Computed properties of Fe6PdSn4 (R-3m)

This crystal was built from Fe6AuSn4 (R-3m; itself made from LiFe6Ge4 by substitution) by replacing Au by Pd.

Method
Structure relaxed by PBEsol in the program VASP. Relaxed separately: the machine-learned potential PET-OMat-S.

Computing times, on virtual CPUs of a shared server
Method | k-points | One run
PBEsol (VASP) | 7×7×7 | 3 min on 8 CPUs
PET-OMat-S | n/a | under 1 s on 1 CPU
One run is the wall time to compute the 11-atom cell from scratch, at fixed geometry with those k-points, plus any analysis of its bands, orbitals and charges, which differs between methods.

A machine-learned potential finds that this structure, once disturbed, distorts and gains at least 38 meV per atom. The density of states is a broadened average over interpolated bands, and can be 20% or more from the value at the Fermi level itself. The spins were started parallel, and another order may lie lower.

Structure
{"space_group": "R-3m (No. 166, hexagonal axes)", "abc_angstrom": [5.266, 5.266, 20.593], "angles": [90, 90, 120], "sites": [["Fe", "18h", 0.0238, 0.5119, 0.1099], ["Sn", "6c", 0, 0, 0.1246], ["Sn", "6c", 0, 0, 0.3296], ["Pd", "3a", 0, 0, 0]]}

Properties
Property | Method and value
Formation energy (eV/atom) | PBEsol gives 0.023, PET-OMat-S gives 0.065
Spin moment per atom (μB) | PBEsol gives 1.09
Volume per atom (Å³) | PBEsol gives 14.98, PET-OMat-S gives 15.94
Bulk modulus (GPa) | PET-OMat-S gives 95
Density of states within 0.4 eV of E_F (states/eV per atom) | PBEsol gives 0.72

It has no band gap in PBEsol, and the states at the Fermi level are mainly Fe d.

Stability
At 0 K, PET-OMat-S finds it unstable, with imaginary vibration at the zone centre (down to 62i cm⁻¹). In PBEsol it is unstable against its elements.